Relaxed structures from a DFT study of Ag on Si's site in Si2ON2 (Cmc21)

They can include metastable forms and reference structures, such as a clean host or a free molecule. Learned potentials proposed many of the starting structures, and made any amorphous part.

A periodic cell (1 Ag, 32 N, 16 O and 31 Si atoms, charge -3), relaxed in r2SCAN:
80
Lattice="8.8846 -5.5009 0 -8.8846 -5.5009 0 0 -5.5009 -9.712" pbc="T T T"
Si 2.988 -12.983 -9.705
Si -3.04 -12.873 -9.67
Si 1.624 -10.258 -9.692
Si -1.563 -10.16 -9.655
Si 2.758 -7.457 -9.694
Si -2.818 -7.336 -9.668
O 4.525 -12.373 -9.564
Si 7.212 -9.984 -9.55
O -4.58 -12.407 -9.513
O 0.034 -9.919 -9.419
N 1.956 -11.777 -8.962
N 2.625 -9.069 -8.972
N 5.906 -8.936 -8.952
N -2.018 -11.666 -8.914
N 6.986 -11.608 -8.892
N -5.942 -8.933 -8.947
N -2.464 -8.877 -8.905
N 1.663 -6.529 -8.925
O -0.55 -14.646 -8.822
Si 1.595 -11.909 -7.29
Si -1.556 -11.83 -7.263
Si -5.896 -9.13 -7.33
Si 2.831 -9.11 -7.264
Si 1.532 -6.364 -7.315
Si -2.824 -9.051 -7.222
Si 5.897 -9.04 -7.237
Si -1.562 -6.25 -7.223
O 0.005 -12.173 -7.032
O -4.343 -9.427 -6.823
O 4.373 -9.37 -6.801
O -0.031 -6.533 -6.806
N -6.84 -10.375 -6.553
N 2.516 -13.141 -6.533
N -2.503 -13.038 -6.494
N 1.933 -10.384 -6.537
N -1.86 -10.293 -6.499
N 6.837 -10.276 -6.469
N 2.439 -7.613 -6.51
N -2.47 -7.531 -6.483
Si -6.009 -7.511 -4.879
Si 2.886 -7.46 -4.876
Si 1.608 -4.737 -4.905
Si 1.636 -10.234 -4.834
Si -1.51 -10.141 -4.819
Si -2.851 -7.398 -4.815
Si 6.035 -7.371 -4.814
Si -1.568 -4.635 -4.834
O 0.027 -4.377 -4.661
O 0.063 -9.849 -4.581
O -4.437 -7.153 -4.586
O 4.455 -7.06 -4.615
N 1.917 -11.804 -4.187
N 2.611 -8.979 -4.161
N -6.359 -9.017 -4.11
N 1.94 -6.237 -4.103
N -1.958 -11.615 -4.041
N -2.411 -8.885 -4.047
N 6.469 -8.861 -4.048
N -1.976 -6.127 -4.043
Si -7.277 -6.365 -2.473
Si -2.84 -9.06 -2.378
Si 2.912 -9.127 -2.45
Si 1.603 -6.389 -2.42
Si -1.572 -6.312 -2.374
Si 7.367 -6.269 -2.362
Si 2.877 -3.626 -2.429
Si -2.807 -3.522 -2.379
O 0.02 -12.225 -2.269
O -4.414 -9.438 -2.222
O 4.52 -9.359 -2.191
O 0.002 -6.672 -2.188
N 1.985 -10.37 -1.971
N -6.4 -7.644 -1.69
N 2.566 -7.592 -1.695
N 1.959 -4.873 -1.669
N -1.896 -10.261 -1.58
N -2.542 -7.528 -1.621
N 6.465 -7.53 -1.618
N -1.902 -4.787 -1.624
Ag 1.081 -10.023 -0.074

A periodic cell (1 Ag, 32 N, 16 O and 31 Si atoms, charge -3), relaxed in r2SCAN:
80
Lattice="8.8846 -5.5009 0 -8.8846 -5.5009 0 0 -5.5009 -9.712" pbc="T T T"
Si -1.589 -15.432 -9.693
Si 2.99 -13.009 -9.694
Si -2.982 -12.896 -9.699
Si 1.636 -10.277 -9.688
Si -1.549 -10.156 -9.686
Si 2.801 -7.494 -9.698
Si -2.789 -7.313 -9.7
O -0.501 -14.272 -9.564
O 4.537 -12.408 -9.56
Ag 1.004 -15.693 -9.526
O -4.536 -12.475 -9.52
O 0.047 -9.925 -9.437
N 1.975 -11.788 -8.95
N 2.636 -9.091 -8.959
N 6.006 -8.952 -8.952
N -2.011 -11.655 -8.941
N 7.037 -11.566 -8.944
N -5.982 -8.957 -8.931
N -2.432 -8.859 -8.936
N 1.74 -6.551 -8.893
Si 1.595 -11.932 -7.287
Si -1.557 -11.827 -7.292
Si -5.886 -9.147 -7.316
Si 2.85 -9.147 -7.253
Si 5.917 -9.055 -7.26
Si -2.804 -9.039 -7.258
Si 1.567 -6.396 -7.281
Si -1.529 -6.247 -7.27
O -0.001 -12.206 -7.052
O -4.32 -9.419 -6.847
O 4.402 -9.419 -6.818
O -0.01 -6.569 -6.819
N -2.519 -13.036 -6.527
N -6.798 -10.411 -6.524
N 1.94 -10.411 -6.525
N -1.839 -10.285 -6.536
N 6.92 -10.254 -6.518
N -6.379 -7.663 -6.518
N 2.453 -7.659 -6.488
N -2.466 -7.509 -6.529
Si -1.51 -10.149 -4.852
Si -6.011 -7.516 -4.867
Si 2.89 -7.497 -4.85
Si -2.851 -7.396 -4.857
Si 1.635 -4.758 -4.885
Si -1.54 -4.641 -4.857
Si 1.634 -10.252 -4.825
Si 6.035 -7.391 -4.845
O 0.052 -4.393 -4.663
O 0.061 -9.865 -4.587
O -4.435 -7.151 -4.614
O 4.459 -7.098 -4.612
N 1.926 -11.809 -4.158
N -1.948 -11.636 -4.096
N -6.353 -9.024 -4.1
N 2.593 -9.007 -4.124
N -2.425 -8.892 -4.102
N 6.473 -8.88 -4.078
N 1.958 -6.259 -4.088
N -1.968 -6.134 -4.082
Si 2.893 -9.165 -2.406
Si -2.85 -9.064 -2.433
Si -7.275 -6.364 -2.441
Si 1.604 -6.414 -2.409
Si -1.572 -6.32 -2.406
Si 7.36 -6.288 -2.416
Si 2.873 -3.644 -2.423
Si -2.814 -3.536 -2.403
O 0.015 -12.228 -2.28
O -4.418 -9.438 -2.238
O 4.516 -9.371 -2.2
O -0.001 -6.666 -2.219
N 1.984 -10.395 -1.871
N -1.935 -10.294 -1.671
N -6.41 -7.668 -1.678
N 2.55 -7.619 -1.672
N -2.555 -7.533 -1.672
N 6.462 -7.539 -1.654
N 1.975 -4.9 -1.661
N -1.896 -4.794 -1.653

A periodic cell (1 Ag, 64 N, 32 O and 63 Si atoms, charge -3), relaxed in r2SCAN:
160
Lattice="-8.8846 0 9.712 8.8846 0 9.712 -8.8846 11.0019 0" pbc="T T T"
N -6.291 7.483 0.723
O -0.524 1.447 1.223
Si -2.958 1.93 2.428
Si -1.577 4.664 2.426
Si -6.024 7.446 2.415
Si -10.456 10.227 2.443
Si -7.346 10.189 2.366
O -4.45 7.115 2.725
O -8.916 9.918 2.826
N -2.116 0.661 3.239
N 1.991 0.672 3.17
N -2.503 3.432 3.181
N -6.955 6.196 3.173
N -6.427 8.922 3.199
Si 1.562 0.819 4.806
Si -6.008 3.596 4.827
Si -7.317 6.333 4.849
Si -6.041 9.08 4.844
Si -1.609 0.839 4.851
Si -2.87 3.594 4.853
Si -1.574 6.344 4.857
Si -11.758 9.095 4.856
Si -2.884 9.107 4.886
O -0.022 1.14 5.053
O -4.437 3.966 5.062
O -8.892 6.658 5.104
O -4.463 9.399 5.122
N -6.322 2.084 5.536
N -2.484 2.104 5.63
N 2.467 2.055 5.618
N -6.95 4.824 5.597
N -1.947 4.838 5.616
N -6.397 7.568 5.616
N -2.492 7.588 5.625
N -10.857 10.338 5.64
N -6.963 10.321 5.614
Si -6.028 1.916 7.255
Si -2.872 1.945 7.295
Si 2.854 1.915 7.279
Si -7.299 4.659 7.282
Si -1.574 4.689 7.287
Si 1.569 4.675 7.273
Si -11.761 7.433 7.297
Si -6.031 7.424 7.285
Si -2.874 7.446 7.299
Si -10.48 10.188 7.305
Si -7.33 10.18 7.278
Si -1.562 10.205 7.337
O -4.432 1.633 7.506
O 4.431 1.599 7.517
O -8.889 4.357 7.516
O -0.004 4.365 7.521
O -4.452 7.114 7.529
O -8.903 9.861 7.543
N -7.004 0.701 7.74
N 1.924 0.682 8.049
N 2.463 3.418 8.036
N -6.331 3.463 8.004
N -6.968 6.191 8.029
N -1.949 6.197 8.049
N 1.944 6.174 8.025
N -6.407 8.937 8.037
N -1.954 0.697 8.061
N -2.455 3.437 8.056
N -10.834 6.194 8.056
N -11.393 8.939 8.06
N -2.524 8.954 8.056
Ag -7.956 1.175 9.523
Si 1.551 0.832 9.72
Si -1.611 0.853 9.738
Si -5.932 3.571 9.71
Si -2.868 3.631 9.717
Si 2.813 3.596 9.71
Si 5.897 3.599 9.722
Si -10.482 6.325 9.733
Si -7.327 6.303 9.708
Si 1.578 6.334 9.703
Si -1.561 6.352 9.723
Si -14.971 9.095 9.723
Si -11.8 9.093 9.73
Si -6.043 9.077 9.711
Si -2.888 9.094 9.731
O -4.385 4.153 9.839
Si 7.265 0.917 9.878
O 4.35 4.08 9.913
O 0.008 6.713 9.941
O -13.36 9.406 9.944
O -0.025 1.169 9.975
O -8.903 6.639 9.971
O -4.473 9.401 9.96
N 6.002 2.047 10.419
N 1.83 4.794 10.45
N -6.405 7.561 10.449
N -6.062 2.137 10.481
N -2.54 2.104 10.494
N 2.493 2.071 10.468
N -10.874 4.809 10.475
N -6.936 4.812 10.451
N -1.887 4.832 10.482
N -11.396 7.582 10.488
N -2.515 7.571 10.472
N -15.97 10.13 10.476
N -10.86 10.339 10.488
N -6.974 10.319 10.466
N -1.991 10.318 10.493
Si -5.966 1.914 12.093
Si -7.301 4.638 12.12
Si 1.537 4.696 12.136
Si -6.021 7.406 12.118
Si -2.872 7.444 12.149
Si -7.329 10.172 12.148
Si -2.887 1.936 12.183
Si 2.816 1.937 12.16
Si -1.581 4.69 12.164
Si -11.771 7.437 12.163
Si -10.468 10.188 12.158
O -8.888 4.391 12.386
O -0.021 4.362 12.447
O -4.446 7.094 12.373
O -8.9 9.816 12.375
O 4.365 1.646 12.508
O -4.41 1.594 12.578
N -1.908 0.705 12.91
N 1.885 0.689 12.888
N -6.399 3.42 12.915
N -2.504 3.455 12.922
N 2.469 3.466 12.87
N -10.837 6.188 12.899
N -6.939 6.168 12.878
N -1.957 6.198 12.912
N -6.379 8.921 12.858
N -2.498 8.94 12.903
N -11.394 8.952 12.921
Si -7.306 6.311 14.549
Si -6.025 9.052 14.539
Si -1.559 0.845 14.597
Si 1.587 0.817 14.603
Si -6.033 3.555 14.564
Si -2.884 3.584 14.598
Si -1.582 6.342 14.584
O 0.009 1.169 14.832
O -4.46 3.89 14.847
O -8.88 6.655 14.799
O -4.453 9.388 14.797
N -6.995 10.246 15.239
N -6.951 4.807 15.317
N -1.966 4.839 15.345
N -6.366 7.536 15.298
N -2.492 7.59 15.34
N -2.481 2.087 15.359
N -10.864 10.356 15.363
Si -2.863 1.92 17.04
Si -1.583 4.677 17.019
Si -6.019 7.432 16.988
Si -7.326 10.178 16.964
O -4.443 7.08 17.225
O -8.902 9.763 17.171
N -6.389 8.922 17.724
N -1.936 0.705 17.831
N -2.538 3.456 17.77

A periodic cell (64 N, 32 O and 64 Si atoms), relaxed in r2SCAN:
160
Lattice="-8.8846 0 9.712 8.8846 0 9.712 -8.8846 11.0019 0" pbc="T T T"
N -6.386 7.569 0.755
Si -2.869 1.923 2.428
Si -1.573 4.673 2.428
Si -6.015 7.423 2.428
Si -7.312 10.174 2.428
O -4.442 7.099 2.671
O -8.885 9.85 2.671
N -1.943 0.682 3.183
N 1.943 0.682 3.183
N -2.499 3.432 3.183
N -6.942 6.183 3.183
N -6.386 8.934 3.183
Si -1.573 0.828 4.856
Si 1.573 0.828 4.856
Si -6.015 3.578 4.856
Si -2.869 3.579 4.856
Si -7.311 6.329 4.856
Si -1.573 6.329 4.856
Si -11.754 9.079 4.856
Si -6.015 9.079 4.856
O 0 1.152 5.1
O -4.442 3.902 5.101
O -8.884 6.652 5.101
O -4.442 9.403 5.1
N -6.386 2.069 5.611
N -2.499 2.068 5.611
N 2.499 2.069 5.611
N -6.941 4.819 5.611
N -1.944 4.819 5.611
N -6.386 7.57 5.611
N -2.499 7.569 5.611
N -10.828 10.32 5.611
N -6.941 10.32 5.611
Si -6.015 1.922 7.284
Si -2.87 1.923 7.284
Si 2.869 1.922 7.284
Si -7.312 4.673 7.284
Si -1.573 4.673 7.284
Si 1.572 4.673 7.284
Si -11.754 7.424 7.284
Si -6.015 7.423 7.284
Si -2.869 7.424 7.284
Si -10.458 10.174 7.284
Si -7.312 10.174 7.284
Si -1.573 10.174 7.284
O -4.442 1.598 7.527
O 4.442 1.598 7.527
O -8.885 4.349 7.527
O 0 4.349 7.527
O -4.442 7.099 7.527
O -8.885 9.85 7.527
N -6.942 0.682 8.039
N -1.943 0.682 8.039
N 1.943 0.682 8.039
N -6.386 3.433 8.039
N -2.499 3.432 8.039
N 2.499 3.433 8.039
N -10.828 6.183 8.038
N -6.942 6.183 8.039
N -1.943 6.183 8.039
N 1.943 6.183 8.039
N -11.384 8.933 8.039
N -6.385 8.934 8.039
N -2.499 8.933 8.039
Si -7.312 0.828 9.713
Si -1.573 0.828 9.712
Si 1.573 0.828 9.712
Si 7.312 0.828 9.712
Si -11.754 3.579 9.712
Si -6.015 3.579 9.712
Si -2.869 3.579 9.712
Si 2.869 3.579 9.712
Si -10.457 6.329 9.712
Si -7.312 6.329 9.712
Si -1.573 6.329 9.712
Si 1.573 6.329 9.712
Si -14.9 9.079 9.712
Si -11.754 9.079 9.712
Si -6.015 9.079 9.712
Si -2.869 9.079 9.712
O -8.884 1.151 9.957
O 0 1.151 9.957
O -4.442 3.902 9.956
O 4.442 3.902 9.956
O -8.884 6.653 9.956
O 0 6.653 9.956
O -13.327 9.403 9.957
O -4.442 9.403 9.957
N -6.386 2.069 10.467
N -2.499 2.068 10.467
N 2.499 2.069 10.467
N 6.386 2.068 10.467
N -10.828 4.819 10.467
N -6.941 4.819 10.467
N -1.943 4.819 10.467
N 1.943 4.819 10.467
N -11.383 7.569 10.466
N -6.386 7.569 10.467
N -2.499 7.569 10.466
N -15.826 10.32 10.467
N -10.828 10.32 10.467
N -6.941 10.32 10.467
N -1.944 10.32 10.467
Si -6.015 1.923 12.14
Si -2.869 1.923 12.14
Si 2.87 1.923 12.14
Si -7.312 4.673 12.14
Si -1.573 4.673 12.14
Si 1.573 4.673 12.14
Si -11.754 7.423 12.14
Si -6.015 7.423 12.14
Si -2.87 7.423 12.14
Si -10.458 10.174 12.14
Si -7.312 10.174 12.14
Si -1.573 10.174 12.14
O -4.442 1.599 12.383
O 4.442 1.599 12.383
O -8.885 4.349 12.383
O 0 4.349 12.383
O -4.442 7.099 12.383
O -8.885 9.85 12.383
N -1.943 0.682 12.895
N 1.943 0.682 12.895
N -6.385 3.433 12.895
N -2.499 3.432 12.895
N 2.499 3.433 12.895
N -10.828 6.183 12.894
N -6.941 6.183 12.895
N -1.943 6.183 12.894
N -11.384 8.933 12.895
N -6.386 8.934 12.895
N -2.499 8.933 12.895
Si -1.573 0.828 14.568
Si 1.573 0.828 14.568
Si -6.015 3.578 14.568
Si -2.869 3.579 14.568
Si -7.312 6.329 14.569
Si -1.573 6.329 14.568
Si -11.754 9.079 14.568
Si -6.015 9.079 14.568
O 0 1.152 14.812
O -4.442 3.902 14.813
O -8.884 6.652 14.813
O -4.442 9.403 14.812
N -2.499 2.068 15.323
N -6.941 4.819 15.323
N -1.944 4.819 15.323
N -6.386 7.57 15.323
N -2.499 7.569 15.323
N -10.828 10.32 15.323
N -6.941 10.32 15.323
Si -2.87 1.923 16.996
Si -1.573 4.673 16.996
Si -6.015 7.423 16.996
Si -7.312 10.174 16.996
O -4.442 7.099 17.239
O -8.885 9.85 17.239
N -1.943 0.682 17.751
N -2.499 3.432 17.751
N -6.385 8.934 17.751

A periodic cell (1 Ag, 64 N, 32 O and 63 Si atoms, charge -1), relaxed in r2SCAN:
160
Lattice="-8.8846 0 9.712 8.8846 0 9.712 -8.8846 11.0019 0" pbc="T T T"
N -6.308 7.45 0.738
O -0.378 1.431 0.892
Si -6.023 7.39 2.429
Si -7.38 10.133 2.395
Si -2.971 1.931 2.492
Si -1.59 4.662 2.451
O -4.451 7.089 2.738
O -8.947 9.873 2.802
N 1.958 0.631 3.152
N -2.045 0.679 3.226
N -2.534 3.439 3.21
N -6.956 6.15 3.183
N -6.432 8.889 3.181
Si 1.572 0.782 4.817
Si -6.023 3.552 4.847
Si -6.038 9.044 4.843
Si -1.584 0.827 4.868
Si -2.877 3.589 4.887
Si -7.321 6.294 4.859
Si -1.575 6.337 4.876
Si -11.768 9.076 4.886
Si -2.886 9.091 4.898
O -0.001 1.123 5.071
O -4.456 3.905 5.113
O -8.889 6.633 5.121
O -4.468 9.385 5.115
N -6.342 2.024 5.575
N 2.5 2.01 5.611
N -2.458 2.094 5.639
N -6.968 4.778 5.607
N -1.959 4.836 5.637
N -6.384 7.529 5.61
N -2.49 7.582 5.643
N -10.857 10.328 5.643
N -6.967 10.279 5.606
Si -5.948 1.905 7.257
Si -2.812 1.942 7.309
Si 2.868 1.868 7.283
Si -7.322 4.63 7.287
Si 1.573 4.623 7.276
Si -1.565 4.687 7.305
Si -11.756 7.415 7.313
Si -6.025 7.39 7.286
Si -2.871 7.429 7.313
Si -7.333 10.138 7.278
Si -10.475 10.167 7.312
Si -1.563 10.188 7.35
O 4.447 1.552 7.546
O -4.376 1.655 7.525
O -8.901 4.311 7.545
O -0.001 4.336 7.526
O -4.445 7.091 7.545
O -8.905 9.815 7.539
N -6.775 0.565 7.843
N 1.929 0.64 8.046
N -6.377 3.402 8.019
N 2.476 3.372 8.038
N 1.954 6.115 8.038
N -6.961 6.151 8.034
N -6.408 8.899 8.037
N -1.924 0.681 8.069
N -2.442 3.436 8.075
N -10.826 6.181 8.072
N -1.938 6.191 8.068
N -11.413 8.932 8.069
N -2.508 8.941 8.077
Ag -7.763 0.895 9.49
Si -1.593 0.831 9.749
Si 1.558 0.791 9.72
Si -5.969 3.561 9.709
Si -2.861 3.602 9.732
Si 2.815 3.55 9.715
Si 5.909 3.608 9.746
Si -10.482 6.325 9.749
Si -7.335 6.287 9.712
Si -1.561 6.334 9.742
Si 1.57 6.281 9.709
Si -14.959 9.013 9.707
Si -6.046 9.042 9.712
Si -11.809 9.084 9.741
Si -2.899 9.062 9.747
Si 7.164 0.875 9.872
O -4.409 4.042 9.882
O 4.351 4.021 9.946
O -0.01 1.134 9.992
O -8.905 6.63 9.984
O 0.011 6.681 9.957
O -13.384 9.399 9.961
O -4.477 9.368 9.965
N -16.047 10.044 10.447
N 2.504 2.026 10.474
N -6.198 2.103 10.468
N -2.518 2.083 10.501
N 6.078 2.063 10.495
N -10.875 4.81 10.497
N -6.955 4.787 10.455
N -1.912 4.821 10.501
N 1.838 4.751 10.463
N -6.405 7.531 10.458
N -11.411 7.574 10.499
N -2.505 7.559 10.498
N -10.876 10.326 10.5
N -6.971 10.28 10.47
N -2.019 10.31 10.52
Si -6.004 1.885 12.105
Si -7.321 4.613 12.127
Si -6.03 7.372 12.127
Si -7.338 10.13 12.145
Si -2.885 1.917 12.181
Si 2.814 1.894 12.163
Si 1.53 4.648 12.15
Si -1.589 4.669 12.18
Si -11.771 7.425 12.178
Si -2.887 7.414 12.169
Si -10.477 10.169 12.168
Si -1.615 10.185 12.187
O -8.904 4.336 12.393
O -4.457 7.055 12.382
O -8.91 9.794 12.382
O -4.433 1.573 12.489
O 4.363 1.586 12.525
O -0.029 4.327 12.458
N 1.883 0.647 12.892
N -1.925 0.685 12.93
N -6.407 3.386 12.91
N -2.517 3.431 12.933
N 2.463 3.414 12.892
N -6.954 6.134 12.884
N -10.829 6.184 12.916
N -1.958 6.18 12.93
N -11.402 8.939 12.935
N -6.39 8.887 12.877
N -2.538 8.923 12.925
Si -6.019 9.012 14.549
Si -1.566 0.827 14.61
Si 1.572 0.78 14.584
Si -6.027 3.523 14.566
Si -2.883 3.57 14.608
Si -7.315 6.272 14.556
Si -1.581 6.324 14.601
O -4.46 3.868 14.848
O -8.88 6.634 14.824
O -4.462 9.373 14.836
O 0.009 1.132 14.867
N -6.957 4.765 15.318
N -6.363 7.495 15.303
N -6.991 10.226 15.266
N -2.476 2.073 15.377
N -1.968 4.821 15.363
N -2.489 7.574 15.357
N -10.858 10.338 15.386
Si -2.863 1.918 17.05
Si -1.588 4.664 17.036
Si -6.005 7.349 16.984
Si -7.286 10.081 16.958
O -4.433 7.036 17.24
O -8.876 9.836 17.241
N -6.396 8.835 17.73
N -2.542 3.442 17.797
N -1.898 0.71 17.852

A periodic cell (1 Ag, 64 N, 32 O and 63 Si atoms, charge +1, atomic moments summing to 1.5 μB), relaxed in r2SCAN:
160
Lattice="-8.8846 0 9.712 8.8846 0 9.712 -8.8846 11.0019 0" pbc="T T T"
N -6.367 7.51 0.731
Si -1.587 4.669 2.427
Si -6.025 7.396 2.428
Si -7.367 10.124 2.439
Si -2.957 1.937 2.473
O -4.452 7.09 2.672
O -8.939 9.855 2.729
N 1.949 0.633 3.149
N -2.011 0.687 3.189
N -2.531 3.445 3.187
N -6.96 6.16 3.167
N -6.417 8.897 3.183
Si -1.581 0.83 4.846
Si 1.568 0.793 4.83
Si -6.02 3.569 4.814
Si -7.325 6.305 4.844
Si -1.573 6.34 4.849
Si -2.877 3.594 4.864
Si -6.022 9.048 4.852
Si -11.761 9.077 4.862
O -0.001 1.135 5.056
O -4.456 3.907 5.099
O -8.89 6.642 5.104
O -4.455 9.395 5.101
N -6.344 2.033 5.543
N 2.503 2.025 5.589
N -2.47 2.09 5.611
N -6.967 4.783 5.588
N -1.954 4.836 5.611
N -6.38 7.531 5.598
N -2.492 7.58 5.613
N -10.844 10.328 5.611
N -6.963 10.284 5.592
Si -5.928 1.926 7.199
Si -2.8 1.94 7.284
Si 2.867 1.881 7.266
Si -7.343 4.639 7.257
Si 1.571 4.633 7.255
Si -1.562 4.692 7.278
Si -11.745 7.42 7.287
Si -6.015 7.39 7.273
Si -2.868 7.429 7.282
Si -7.325 10.143 7.267
Si -10.463 10.168 7.281
Si -1.58 10.196 7.314
O 4.443 1.563 7.525
O -4.379 1.66 7.521
O -8.909 4.313 7.526
O 0.001 4.342 7.512
O -4.438 7.091 7.528
O -8.896 9.821 7.518
N -6.722 0.551 7.831
N 1.934 0.649 8.023
N -1.921 0.679 8.042
N -6.427 3.37 8.008
N -2.448 3.439 8.044
N 2.482 3.39 8.014
N -6.944 6.138 8.019
N 1.952 6.137 8.015
N -10.822 6.183 8.045
N -1.938 6.194 8.039
N -11.4 8.937 8.04
N -6.404 8.898 8.019
N -2.495 8.941 8.049
Ag -7.663 0.896 9.518
Si -1.575 0.828 9.72
Si 1.565 0.799 9.696
Si -5.987 3.587 9.674
Si -2.846 3.587 9.706
Si 2.823 3.56 9.69
Si 5.924 3.626 9.713
Si -10.473 6.329 9.719
Si -7.33 6.298 9.692
Si -1.575 6.335 9.714
Si 1.548 6.29 9.68
Si -14.893 9.008 9.66
Si -6.036 9.047 9.691
Si -11.771 9.087 9.711
Si -2.896 9.062 9.718
Si 7.141 0.868 9.806
O -4.422 3.959 9.872
O 4.365 4.001 9.936
O -0.001 6.679 9.942
O -13.356 9.423 9.933
O -4.468 9.384 9.941
O -0.001 1.142 9.963
O -8.896 6.632 9.958
N 2.502 2.041 10.447
N -6.955 4.783 10.438
N 1.868 4.781 10.443
N -6.391 7.53 10.439
N -15.992 10.065 10.445
N -6.964 10.286 10.444
O -9.248 1.484 10.46
N -6.229 2.093 10.471
N -2.502 2.075 10.473
N 6.126 2.079 10.474
N -10.864 4.817 10.471
N -1.935 4.825 10.473
N -11.402 7.577 10.468
N -2.507 7.564 10.471
N -10.853 10.325 10.475
N -1.998 10.317 10.482
Si -5.997 1.881 12.148
Si 2.825 1.902 12.129
Si -7.327 4.626 12.116
Si -1.59 4.675 12.15
Si 1.534 4.657 12.125
Si -11.763 7.428 12.146
Si -6.022 7.379 12.109
Si -2.886 7.416 12.143
Si -7.334 10.136 12.115
Si -10.466 10.168 12.145
Si -2.862 1.918 12.151
Si -1.621 10.181 12.155
O -4.427 1.561 12.417
O -8.902 4.326 12.371
O -0.026 4.331 12.405
O -4.453 7.06 12.371
O -8.901 9.801 12.373
O 4.377 1.584 12.474
N -1.922 0.684 12.906
N 1.894 0.655 12.862
N -6.401 3.391 12.888
N -2.516 3.433 12.9
N 2.474 3.423 12.863
N -6.953 6.14 12.862
N -10.831 6.186 12.89
N -1.951 6.186 12.9
N -11.405 8.941 12.904
N -6.384 8.898 12.852
N -2.534 8.929 12.899
Si 1.567 0.793 14.539
Si -7.318 6.289 14.533
Si -6.001 9.019 14.516
Si -1.564 0.833 14.583
Si -6.02 3.542 14.556
Si -2.878 3.576 14.575
Si -1.58 6.328 14.572
Si -11.762 9.09 14.581
O -4.454 3.877 14.818
O -8.88 6.645 14.801
O -4.453 9.39 14.817
O 0.013 1.14 14.851
N -6.976 10.242 15.246
N -2.484 2.075 15.342
N -6.955 4.781 15.295
N -1.965 4.823 15.331
N -6.363 7.512 15.281
N -2.491 7.575 15.33
N -10.842 10.335 15.352
Si -5.993 7.348 16.95
Si -7.298 10.065 16.915
Si -2.875 1.932 17.01
Si -1.595 4.67 17.003
O -4.427 7.055 17.229
O -8.872 9.91 17.26
N -6.39 8.851 17.703
N -1.921 0.714 17.807
N -2.545 3.448 17.765

A periodic cell (1 Ag, 64 N, 32 O and 63 Si atoms, charge -2, atomic moments summing to 0.8 μB), relaxed in r2SCAN:
160
Lattice="-8.8846 0 9.712 8.8846 0 9.712 -8.8846 11.0019 0" pbc="T T T"
N -6.287 7.454 0.73
O -0.456 1.527 0.908
Si -1.58 4.662 2.437
Si -6.015 7.408 2.422
Si -7.353 10.153 2.385
Si -2.983 1.934 2.467
Si -10.478 10.206 2.458
O -4.441 7.098 2.733
O -8.929 9.905 2.806
N 1.985 0.645 3.16
N -2.057 0.686 3.217
N -2.525 3.441 3.193
N -6.948 6.164 3.178
N -6.426 8.895 3.192
Si 1.577 0.793 4.81
Si -6.012 3.566 4.834
Si -6.034 9.053 4.845
Si -1.585 0.839 4.853
Si -2.871 3.596 4.869
Si -7.313 6.303 4.855
Si -1.566 6.343 4.865
Si -11.761 9.088 4.872
Si -2.88 9.1 4.891
O 0 1.127 5.06
O -4.445 3.935 5.088
O -8.883 6.643 5.113
O -4.46 9.387 5.12
N -6.324 2.043 5.548
N 2.493 2.025 5.614
N -2.455 2.105 5.629
N -6.959 4.789 5.602
N -1.951 4.841 5.626
N -6.381 7.538 5.612
N -2.481 7.588 5.633
N -10.856 10.34 5.636
N -6.96 10.291 5.609
Si -5.968 1.902 7.247
Si 2.865 1.883 7.28
Si -2.823 1.95 7.299
Si -7.307 4.631 7.285
Si 1.577 4.641 7.273
Si -1.561 4.692 7.295
Si -11.751 7.425 7.304
Si -6.021 7.397 7.285
Si -2.864 7.44 7.305
Si -10.473 10.18 7.304
Si -7.327 10.151 7.276
Si -1.557 10.199 7.341
O 4.444 1.569 7.528
O -4.383 1.66 7.509
O -8.894 4.327 7.533
O 0.004 4.351 7.521
O -4.439 7.104 7.537
O -8.901 9.833 7.533
N -6.826 0.6 7.779
N 1.933 0.652 8.047
N -6.357 3.415 8.013
N 2.47 3.384 8.037
N 1.959 6.134 8.031
N -6.956 6.16 8.03
N -6.407 8.908 8.035
N -1.926 0.692 8.063
N -2.432 3.439 8.066
N -10.822 6.189 8.064
N -1.934 6.198 8.058
N -11.4 8.939 8.062
N -2.508 8.95 8.066
Ag -7.78 0.952 9.509
Si -1.595 0.845 9.743
Si 1.562 0.805 9.72
Si -5.939 3.556 9.711
Si -2.858 3.622 9.722
Si 2.815 3.569 9.712
Si 5.894 3.607 9.737
Si -10.476 6.323 9.741
Si -7.323 6.284 9.708
Si -1.553 6.347 9.732
Si 1.581 6.3 9.705
Si -14.958 9.04 9.712
Si -11.8 9.09 9.733
Si -6.04 9.051 9.708
Si -2.888 9.082 9.738
O -4.389 4.109 9.842
Si 7.163 0.912 9.865
O 4.345 4.071 9.92
O 0.019 6.699 9.948
O -0.009 1.151 9.985
O -8.896 6.626 9.977
O -13.367 9.399 9.951
O -4.471 9.385 9.956
N -6.394 7.535 10.449
N 2.514 2.039 10.47
N -6.099 2.118 10.485
N -2.524 2.097 10.498
N 5.986 2.054 10.464
N -10.875 4.808 10.486
N -6.941 4.789 10.452
N -1.896 4.832 10.492
N 1.828 4.763 10.455
N -11.395 7.579 10.493
N -2.499 7.572 10.486
N -16.003 10.068 10.467
N -10.865 10.335 10.492
N -6.971 10.289 10.465
N -2.008 10.326 10.508
Si -5.966 1.897 12.104
Si -7.307 4.615 12.122
Si 1.535 4.666 12.142
Si -6.02 7.38 12.118
Si -7.332 10.14 12.143
Si -2.877 1.929 12.184
Si 2.816 1.907 12.164
Si -1.581 4.683 12.172
Si -11.763 7.431 12.169
Si -2.874 7.431 12.159
Si -10.467 10.179 12.161
O -8.894 4.356 12.39
O -4.444 7.071 12.378
O -8.903 9.793 12.374
O -0.023 4.343 12.454
O -4.407 1.577 12.555
O 4.358 1.602 12.554
N -1.9 0.698 12.917
N 1.879 0.66 12.883
N -6.397 3.398 12.917
N -2.507 3.448 12.927
N 2.466 3.433 12.878
N -6.941 6.142 12.878
N -10.823 6.188 12.905
N -1.949 6.193 12.922
N -11.396 8.948 12.926
N -6.379 8.895 12.86
N -2.517 8.936 12.914
Si -6.019 9.023 14.537
Si -1.554 0.837 14.603
Si 1.584 0.788 14.587
Si -6.024 3.533 14.567
Si -2.879 3.58 14.603
Si -7.304 6.284 14.55
Si -1.574 6.334 14.594
O -8.872 6.642 14.811
O -4.456 9.378 14.814
O 0.017 1.15 14.857
O -4.455 3.876 14.852
N -7.001 10.219 15.236
N -6.95 4.779 15.317
N -6.354 7.505 15.297
N -2.481 7.586 15.348
N -2.47 2.083 15.365
N -1.963 4.832 15.356
N -10.858 10.35 15.374
Si -7.292 10.116 16.948
Si -2.861 1.922 17.039
Si -1.583 4.669 17.03
Si -6.004 7.378 16.982
O -4.428 7.051 17.229
O -8.882 9.807 17.201
N -6.392 8.861 17.725
N -1.916 0.712 17.838
N -2.541 3.448 17.786
